Computed properties of Ti2AgAu5 (Cmmm)

Ti2AgAu5 was derived from TiAu3 (I4/mmm) by replacing 16.7% of the Au by Ag in an ordered pattern.

How was it computed?
The DFT code relaxed the cell in r2SCAN, with the DFT code's soft PAW datasets, plane waves to 500 eV, Gaussian smearing of 0.1 eV. A copy was also relaxed with the hybrid HSE06 and PBEsol.

Computing times, on virtual CPUs of a shared AMD EPYC server
Method | k-points | One run
r2SCAN | 8×8×7 | 88 s on 1 CPU
PBEsol | 8×8×7 | 56 s on 1 CPU
HSE06 | 7×7×6 | 91 s on 8 CPUs
PBEsol+DMFT (w2dynamics) | 8×8×6 | not given
One run is the wall time to compute the 8-atom cell from scratch, at fixed geometry with those k-points, plus any analysis of its bands, orbitals and charges, which differs between methods. DMFT's k-points and times are for primitive cells, which can have fewer atoms, and one run covers its bands and all the iterations of its loop.

HSE06 tends to make a metal's bands too wide and its moments too large, so a GGA is often nearer to measurement. The density of states is a broadened average over interpolated bands, and can be 20% or more from the value at the Fermi level itself.

What does the calculation predict?
Property | r2SCAN | HSE06 | PBEsol
Formation energy (eV/atom) | −0.273 | −0.215 | −0.296
Volume per atom (Å³) | 16.96 | 16.95 | 16.54
Bulk modulus (GPa) | n/a | n/a | 168
Density of states within 0.4 eV of E_F (states/eV per atom) | 0.68 | 0.55 | 0.70
Shear modulus (GPa) | n/a | n/a | 43
Debye temperature from elasticity (K) | n/a | n/a | 224

It has no band gap in r2SCAN, and the states at the Fermi level are mainly Ti d. It has none in HSE06 either. The machine-learned potential SevenNet-l3i5 has no result, as it relaxes the crystal to another structure. The force field EAM has no result, as it relaxes the crystal to another structure. Dynamical mean-field theory (PBEsol+DMFT in w2dynamics; U = 3.7 eV and J = 0.57 eV on Ti d) describes the paramagnet at 600 K. Such results depend on U and J. The paramagnet is a Fermi liquid. It has a mass enhancement of 1.3 and no large unscreened d moment.

What is known of its stability?
At 0 K, r2SCAN finds a vibration that is very soft or unstable.

Where are the atoms?
The crystal is orthorhombic, Cmmm (No. 65), with a = 6.086 Å, b = 7.336 Å, c = 6.079 Å. Its sites are Ti 2a (0, 0, 0), 2c (0, 1/2, 1/2); Ag 2b (0, 1/2, 0); Au 2d (0, 0, 1/2), 8m (1/4, 1/4, 0.247).